Computed properties of BeZn2SeTeS (Cm)

This crystal was modelled from BeZn2SeTe2 (P3m1; itself made from ZnTe by substitution) by replacing 50% of the Te by S in an ordered pattern.

HSE06: hybrid DFT (our DFT code), gave the structure
r2SCAN: meta-GGA DFT (our DFT code), relaxed for itself
r2SCAN+SOC: meta-GGA DFT (our DFT code), at the HSE06 geometry

Computing times, on virtual CPUs of a shared AMD EPYC server
Method | k-points | One run
HSE06 (our DFT code) | 4×4×4 | 3.2 min on 2 CPUs
r2SCAN (our DFT code) | 6×6×6 | 2.6 min on 2 CPUs
r2SCAN+SOC (our DFT code) | 6×6×6 | 4.4 min on 4 CPUs
DSH (our DFT code) | 4×4×4 | 2.9 min on 2 CPUs
One run is the wall time to compute the 12-atom cell from scratch, at fixed geometry with those k-points, plus any analysis of its bands, orbitals and charges, which differs between methods. One run of DSH (our DFT code) leaves out the run for its permittivity. Semilocal runs correct the energies, forces and stresses of HSE06 (our DFT code) for a coarse k-mesh, and a single run's time leaves them out.

The formation energy's elemental references include the S8 molecule. The HSE06 k-mesh is coarse, which can put its gap about 0.05 eV off.

The crystal is monoclinic, Cm (No. 8), with a = 20.534 Å, b = 3.952 Å, c = 6.818 Å, β = 109.3°. Its sites are Be 2a (0.9140, 0, 0.223), 2a (0.4154, 0, 0.779); Zn 2a (0.0860, 0, 0.731), 2a (0.5709, 0, 0.255), 2a (0.7466, 0, 0.740), 2a (0.2634, 0, 0.268); Se 2a (0.8005, 0, 0.123), 2a (0.2999, 0, 0.644); S 2a (0.6254, 0, 0.619), 2a (0.4484, 0, 0.117); Te 2a (0.1281, 0, 0.132), 2a (0.9513, 0, 0.618).

Property | HSE06 | r2SCAN | r2SCAN+SOC
Band gap (eV) | 2.40 | 1.95 | 1.83
Formation energy (eV/atom) | −0.763 | −0.757 | n/a
Volume per atom (Å³) | 21.76 | 21.58 | n/a
Harmonic-mean electron mass (m_e) | n/a | 0.184 | n/a
Harmonic-mean hole mass (m_e) | n/a | 0.35 | n/a

In HSE06 the gap is direct in this ordered cell. SOGGA11 in the program VASP disagrees on the formation energy, giving −0.566 eV/atom. Local-orbital LDA in the program GPAW disagrees on the band gap, giving 1.23 eV.

At 0 K, HSE06 finds no imaginary vibration at the zone centre. Its HSE06 energy of mixing from BeZn2SeTe2 and BeZn2SeS2 in the P3m1 structure is +19 meV/atom.